Relaxed structures: SrAuF4

In SrAuF4, one F atom in 16 was replaced by O, Cl or Se. All runs used one cell of 24 atoms, in which the atoms and the lattice relaxed.

SrAuF4 (I4/mcm), relaxed in r2SCAN:
{"group": "I4/mcm", "cell": {"a": 5.841, "c": 11.166}, "sites": [["Au", "4d", 0, 0.5, 0], ["F", "16l", 0.1794, 0.3206, 0.3651], ["Sr", "4a", 0, 0, 0.25]]}

SrAuF4 (I4/mcm), relaxed in PBEsol:
{"group": "I4/mcm", "cell": {"a": 5.835, "c": 11.073}, "sites": [["Au", "4d", 0, 0.5, 0], ["F", "16l", 0.1787, 0.3213, 0.3644], ["Sr", "4a", 0, 0, 0.25]]}

SrAuF4 (I4/mcm), relaxed in HSE06:
{"group": "I4/mcm", "cell": {"a": 5.881, "c": 11.196}, "sites": [["Au", "4d", 0, 0.5, 0], ["F", "16l", 0.1775, 0.3225, 0.1346], ["Sr", "4a", 0, 0, 0.25]]}

O substituting for F in SrAuF4 (I4/mcm), 1 in 16, relaxed in r2SCAN:
24
Lattice="-2.9318 2.939 5.5275 2.939 -2.9318 5.5275 5.8238 5.8238 0.0076" pbc="T T T"
F 1.849 0.982 1.51
F 4.002 4.833 1.501
Sr 2.853 2.942 2.679
Sr 5.838 5.8 2.827
F 4.75 3.909 4.034
F 1.849 4.784 4.019
F 3.965 6.9 4.028
F 3.904 0.968 4.075
F 1.054 1.868 4.051
F 1.9 -1.036 4.179
Au 5.785 2.85 5.536
Au -0.022 2.913 5.53
Au 2.895 5.83 5.539
Au 2.992 0.056 5.563
O 4.019 1.084 6.801
F 2.045 -0.89 7.019
F 0.986 1.853 7.038
F 4.836 4.005 7.029
F 1.82 4.756 7.031
F 3.942 6.878 7.069
Sr 2.945 2.857 8.207
Sr 5.804 5.842 8.354
F 1.872 1.057 9.579
F 3.913 4.753 9.562

O substituting for F in SrAuF4 (I4/mcm), 1 in 16, relaxed in PBEsol:
24
Lattice="-2.9326 2.9396 5.4835 2.9396 -2.9326 5.4835 5.806 5.806 0.0074" pbc="T T T"
F 1.843 0.974 1.506
F 3.989 4.823 1.497
Sr 2.84 2.938 2.648
Sr 5.819 5.779 2.809
F 3.896 0.96 4.029
F 1.045 1.867 4.009
F 4.735 3.89 3.996
F 1.844 4.78 3.979
F 3.943 6.879 3.993
F 1.902 -1.034 4.153
Au 2.992 0.056 5.519
Au 5.759 2.823 5.494
Au -0.029 2.907 5.486
Au 2.88 5.817 5.495
O 4.026 1.09 6.746
F 2.053 -0.883 6.976
F 0.977 1.847 6.99
F 4.826 3.993 6.98
F 1.814 4.75 6.976
F 3.919 6.855 7.022
Sr 2.942 2.843 8.132
Sr 5.782 5.823 8.293
F 1.87 1.048 9.493
F 3.893 4.739 9.479

O substituting for F in SrAuF4 (I4/mcm), 1 in 16, relaxed in HSE06 (doubtful: this method may have relaxed the cell to another structure than the given one):
24
Lattice="-3.0716 2.7717 5.6694 2.7717 -3.0716 5.6694 6.0254 6.0254 -0.3159" pbc="T T T"
F 4 5.015 1.147
F 1.782 0.912 1.436
Sr 2.813 2.893 2.631
Sr -0.008 -0.021 2.827
F 4.232 7.153 3.43
F 1.973 4.895 3.861
F 4.921 3.898 4.048
F 1.048 1.872 4.082
F 1.833 -1.088 4.199
F 3.868 0.946 4.261
Au 5.824 2.903 5.433
Au 2.895 5.816 5.459
Au 2.886 -0.036 5.63
Au -0.123 2.799 5.583
F 4.865 3.85 6.816
O 3.851 0.929 6.941
F 1.871 -1.051 6.968
F 0.762 1.633 7.105
F 3.819 6.74 7.062
F 1.529 4.45 7.402
Sr 2.743 2.663 8.3
Sr -0.171 -0.158 8.497
F 3.748 4.771 9.718
F 1.722 0.898 9.751

Cl substituting for F in SrAuF4 (I4/mcm), 1 in 16, relaxed in r2SCAN:
24
Lattice="-2.931 3.0474 5.63 3.0474 -2.931 5.63 5.881 5.881 0.1231" pbc="T T T"
F 1.983 1.062 1.582
F 4.065 4.851 1.675
Sr 0.03 0.042 2.792
Sr 3.097 2.961 3.02
F 1.829 -1.161 4.008
F 3.916 0.927 3.965
F 1.065 1.954 4.175
F 1.947 4.937 4.212
F 4.014 7.003 4.211
F 4.904 4.062 4.268
Au 2.859 -0.13 5.5
Au 0.05 3.04 5.694
Au 2.995 5.984 5.724
Au 6.026 3.037 5.798
Cl 4.109 1.119 6.957
F 1.881 -1.108 7.132
F 1.12 2.041 7.212
F 4.046 7.035 7.209
F 4.909 4.123 7.305
F 1.991 4.981 7.26
Sr 0.1 0.088 8.422
Sr 3.02 3.155 8.65
F 2.012 1.123 9.805
F 4.12 4.962 9.898

Cl substituting for F in SrAuF4 (I4/mcm), 1 in 16, relaxed in PBEsol:
24
Lattice="-2.9263 3.0378 5.5832 3.0378 -2.9263 5.5832 5.8702 5.8702 0.1171" pbc="T T T"
F 1.972 1.059 1.569
F 4.049 4.848 1.669
Sr 0.029 0.039 2.771
Sr 3.087 2.954 2.991
F 3.911 0.929 3.915
F 1.826 -1.156 3.987
F 1.059 1.954 4.128
F 4.899 4.04 4.225
F 1.943 4.925 4.164
F 4.001 6.983 4.158
Au 2.861 -0.121 5.459
Au 0.047 3.029 5.643
Au 2.987 5.969 5.671
Au 5.997 3.015 5.751
Cl 4.112 1.13 6.886
F 1.881 -1.101 7.086
F 1.114 2.028 7.152
F 1.987 4.969 7.208
F 4.033 7.015 7.154
F 4.904 4.104 7.252
Sr 0.095 0.085 8.354
Sr 3.01 3.143 8.574
F 2.01 1.115 9.711
F 4.096 4.955 9.808

Se substituting for F in SrAuF4 (I4/mcm), 1 in 16, relaxed in r2SCAN:
24
Lattice="-3.0136 3.2218 5.5751 3.2218 -3.0136 5.5751 5.7239 5.7239 0.2202" pbc="T T T"
F 1.973 1.013 1.565
F 4.129 4.692 1.728
Sr 0.056 0.051 2.811
Sr 3.076 2.908 3.046
F 3.737 0.62 3.8
F 1.689 -1.429 4.19
F 1.03 1.976 4.157
F 1.858 4.976 4.284
F 3.856 6.974 4.304
F 4.592 4.165 4.383
Au 2.936 -0.182 5.467
Au 5.96 2.842 5.712
Au -0.003 3.114 5.658
Au 2.865 5.983 5.753
Se 4.386 1.268 6.672
F 2.123 -0.995 7.105
F 1.118 2.077 7.14
F 1.897 5.015 7.237
F 3.872 6.99 7.211
F 4.796 4.233 7.303
Sr 0.155 0.16 8.387
Sr 3.012 3.18 8.621
F 2.08 1.135 9.732
F 4.269 4.696 9.958

Se substituting for F in SrAuF4 (I4/mcm), 1 in 16, relaxed in PBEsol:
24
Lattice="-3.0205 3.2271 5.5384 3.2271 -3.0205 5.5384 5.6928 5.6928 0.2183" pbc="T T T"
F 1.968 0.994 1.55
F 4.093 4.677 1.715
Sr 3.066 2.885 3.017
Sr 5.746 5.736 3.009
F 3.752 0.628 3.796
F 1.018 1.973 4.119
F 1.69 -1.434 4.203
F 1.836 4.96 4.208
F 3.823 6.947 4.249
F 4.581 4.119 4.341
Au 2.945 -0.179 5.453
Au -0.019 3.105 5.61
Au 5.934 2.811 5.68
Au 2.833 5.957 5.702
Se 4.385 1.261 6.672
F 2.127 -0.997 7.075
F 1.097 2.071 7.089
F 1.868 4.991 7.194
F 3.836 6.96 7.183
F 4.78 4.196 7.254
Sr 5.84 5.849 8.548
Sr 2.988 3.169 8.556
F 2.077 1.122 9.657
F 4.222 4.684 9.88
